Crystal record: Dy2CoTl8 (P4/mmm)

The starting structure is that of Pr2CoIn8 (P4/mmm), with Pr replaced by Dy, and In replaced by Tl.

VASP relaxed the atoms and the lattice in PBE, with PBE PAW potentials (Co, Dy_3, Tl_d), a 520 eV cutoff, Gaussian smearing of 0.1 eV and 4×4×2 k-points along the computed cell's own vectors. The spins are collinear and spin–orbit coupling is left out, so no moment has an orbital part. An atom's moment is the part within a sphere round it, so the atoms' moments needn't add up to the cell's. In a test, such moments on V to Ni lay typically 0.2 to 0.4 μB from measured ordered moments. In a test, a search of spin orders like the one below ended with antiparallel spins for three in four known antiferromagnets, and with parallel ones for seven in eight ferromagnets.

Computing times, on virtual CPUs of a shared server
Method | k-points | Work | Runs | Total CPU time
PBE (VASP) | 4×4×2 | 1 cell of 22 atoms, relaxed | 9 | 15 h
A total includes any relaxation, mostly from another method's geometry, and further runs for band edges, spin states, other properties or references, whose cells and meshes can differ.

The 4f electrons of Dy are frozen in the core, as in Dy³⁺, so no computed moment includes theirs. By Hund's rules the free ion has 10 μB, from spin and orbit together, and a crystal's field can lower that. The PBE formation energy is against the pure elements, each relaxed by the same method, and has no fitted corrections. In a test on known compounds, such values lay typically 0.05 eV per atom from measured enthalpies, and over 0.18 in one case of ten. It doesn't show whether the crystal is stable against other compounds.

The crystal is tetragonal (P4/mmm). Its 22-atom cell in fractional coordinates:
a, b, c = 6.716, 6.716, 12.551 Å; α, β, γ = 90°, 90°, 90°
Co 0 0 0
Co 0.5 0.5 0
Dy 0 0 0.3011
Dy 0 0 0.6989
Dy 0.5 0.5 0.3011
Dy 0.5 0.5 0.6989
Tl 0.75 0.75 0.1203
Tl 0.75 0.25 0.1203
Tl 0.75 0.75 0.8797
Tl 0.75 0.25 0.8797
Tl 0.75 0.75 0.5
Tl 0.75 0.25 0.5
Tl 0.5 0 0.3103
Tl 0.5 0 0.6897
Tl 0.25 0.25 0.1203
Tl 0.25 0.75 0.1203
Tl 0.25 0.25 0.8797
Tl 0.25 0.75 0.8797
Tl 0.25 0.25 0.5
Tl 0.25 0.75 0.5
Tl 0 0.5 0.3103
Tl 0 0.5 0.6897

Spin moments in μB, without the 4f electrons of Dy, in the same order of atoms:
PBE: 0.66 −0.66 0.00 0.00 0.00 0.00 0.00 0.00 0.00 0.00 0.00 0.00 0.00 0.00 0.00 0.00 0.00 0.00 0.00 0.00 0.00 0.00

Property | Method and value
Net spin moment of the 22-atom cell, without the 4f electrons of Dy | PBE gives 0.00 μB
Formation energy | PBE gives −0.056 eV/atom
Volume | PBE gives 25.74 Å³ per atom

In PBE the state given has antiparallel spins that cancel, and no gap or one of under 0.1 eV. Its spins started with sizes of 2.5 μB on Co. The cell was doubled to hold this order. The crystal was first relaxed from a start with parallel spins, and two other patterns of signs were then tried at that geometry. The lower lay 4 meV per atom of Co below the first state, so it was relaxed in its turn and is the one given. The first had no atom with a moment of 0.1 μB or more, with a net moment of 0.02 μB for this cell. So small a difference leaves the true order open. The relaxation kept the symmetry of the atoms and their starting spins. Any distortions of under 0.02 Å were then averaged out.